Relaxed structures: Fe2Ir3

Films of Fe2Ir3 were cut with (0001) or (10-11) faces. Each has the bulk's composition, and bare surfaces. Indices refer to the conventional cell of the ordered crystal (R-3m). On the cubic axes of the simpler crystal in which Fe and Ir aren't told apart, (0001) is of the type {111} and (10-11) is of the type {733}. The in-plane lattice was held at the bulk's, and all atoms relaxed.

The (0001) surface of Fe2Ir3 (R-3m), 10.6 Å film, spin-polarized, relaxed in r2SCAN:
5
Lattice="2.7009 0 0 -1.3505 2.3391 0 0 0 21.2925" pbc="T T F"
Ir 0 0 6.469
Fe 0 1.559 8.501
Ir 1.35 0.78 10.646
Fe 0 0 12.791
Ir 0 1.559 14.823

The (0001) surface of Fe2Ir3 (R-3m), 10.6 Å film, spin-polarized, relaxed in PBEsol:
5
Lattice="2.6647 0 0 -1.3323 2.3077 0 0 0 21.2925" pbc="T T F"
Ir 0 0 6.556
Fe 0 1.538 8.547
Ir 1.332 0.769 10.646
Fe 0 0 12.745
Ir 0 1.538 14.737
